Crystal record: GaAl4Sb5 (Cm)

The starting structure is that of AlSb (F-43m), with 1/5 of the Al replaced by Ga in one ordered arrangement.

PBE: plane-wave DFT (VASP), gave the structure
PBE0@PBE: hybrid DFT (GPAW), at the PBE geometry
PET-OMat-S: machine-learned potential, relaxed for itself

Computing times, on virtual CPUs of a shared server
Method | k-points | One run
PBE (VASP) | 6×6×6 | not given
PBE0@PBE (GPAW) | 3×3×3 | 6 min on 6 CPUs
PET-OMat-S | n/a | under 1 s on 1 CPU
One run is the wall time to compute the 10-atom cell from scratch, at fixed geometry with those k-points, plus any analysis of its bands, orbitals and charges, which differs between methods.

The PBE0@PBE k-mesh misses a band edge, which was reached by a step of 0.23 eV along the PBE bands.

The crystal is monoclinic (Cm). Its primitive cell in POSCAR format:
GaAl4Sb5
1.0
0 -4.4098 0
-3.6027 2.2049 -6.3528
7.1824 -2.2049 -6.3528
Al Ga Sb
4 1 5
Direct
0.9999 0.0001 0.0003
0.5998 0.3998 0.2001
0.7999 0.1996 0.5997
0.4005 0.6005 0.7994
0.2 0.8 0.4
0.1503 0.3505 0.0499
0.7497 0.7499 0.2505
0.3497 0.1495 0.4501
0.9502 0.5501 0.6496
0.5499 0.9501 0.8503

Al has 4 Sb at 2.70 Å; Ga has 4 Sb at 2.69 to 2.70 Å.

Property | Method and value
Band gap (eV) | PBE gives 0.89, PBE0@PBE gives 2.05
Formation energy (eV/atom) | PBE gives −0.164, PET-OMat-S gives −0.144
Volume per atom (Å³) | PBE gives 30.21, PET-OMat-S gives 30.19
Bulk modulus (GPa) | PET-OMat-S gives 49
Harmonic-mean hole mass (m_e) | PBE gives 0.13

In PBE the gap is direct; the valence edge is mainly Sb p; the conduction edge is mainly Sb s and Al s.

At 0 K, PET-OMat-S finds no imaginary vibration in a supercell of 80 atoms.